Crystal record: BaCaZnSe3 (Cm)

This crystal was derived from BaCaZnSe3 (Cmcm) by rearranging the Ca and Ba atoms into a pattern of space group Cm.

Method
r2SCAN: meta-GGA DFT (VASP), gave the structure
HSE06: hybrid DFT (VASP), at the r2SCAN geometry
PBEsol: plane-wave DFT (VASP), relaxed for itself

Computing times, on virtual CPUs of a shared Intel Xeon server
Method | k-points | One run
r2SCAN (VASP) | 3×3×3 | 14 min on 16 CPUs
PBEsol (VASP) | 3×3×3 | 6.7 min on 8 CPUs
HSE06 (VASP) | 2×2×2 | 15 min on 16 CPUs
One run is the wall time to compute the 24-atom cell from scratch, at fixed geometry with those k-points, plus any analysis of its bands, orbitals and charges, which differs between methods.

Structure
The crystal is monoclinic, Cm (No. 8), with a = 8.440 Å, b = 23.834 Å, c = 7.158 Å, β = 107.2°. Its sites are Ca 4b (0.375, 0.3787, 0.000), 2a (0.752, 0, 0.511), 2a (0.253, 0, 0.517); Ba 4b (0.370, 0.1257, 0.984), 4b (0.000, 0.2548, 0.498); Zn 2a (0.613, 0, 0.938), 2a (0.104, 0, 0.936), 4b (0.144, 0.2497, 0.076); Se 2a (0.413, 0, 0.159), 2a (0.917, 0, 0.163), 4b (0.342, 0.2575, 0.864), 4b (0.208, 0.3334, 0.278), 4b (0.183, 0.1661, 0.282), 4b (0.064, 0.4225, 0.703), 4b (0.037, 0.0775, 0.703).

Stability
At 0 K, the machine-learned potential MACE-MPA-0 finds no imaginary vibration at the zone centre. In r2SCAN another ordering, of space group P21/m, lies 91 meV/atom lower.

Properties
Property | Method and value
Band gap (eV) | r2SCAN gives 2.27, HSE06 gives 2.74, PBEsol gives 1.70
Formation energy (eV/atom) | r2SCAN gives −1.747, PBEsol gives −1.509
Volume per atom (Å³) | r2SCAN gives 28.66, PBEsol gives 27.36
Harmonic-mean hole mass (m_e) | r2SCAN gives 0.59, PBEsol gives 0.47

In r2SCAN the gap is direct in this ordered cell; the valence edge is mainly Se p; the conduction edge is mainly Zn s and Se s.